Relaxed structures: ZrTiSi2

In ZrTiSi2, every Ti atom was replaced by V or Ta. Each began in the structure of ZrTiSi2, and the atoms and the lattice relaxed within its symmetry.

ZrVSi2 (Pmc21), held on the lattice of ZrTiSi2, relaxed in PBE (GPAW):
{"group": "Pmc2_1", "cell": {"a": 3.729, "b": 5.179, "c": 6.81}, "sites": [["Si", "2a", 0, 0.3997, 0.0444], ["Si", "2b", 0.5, 0.1197, 0.9572], ["V", "2b", 0.5, 0.3671, 0.3222], ["Zr", "2a", 0, 0.1194, 0.6761]]}
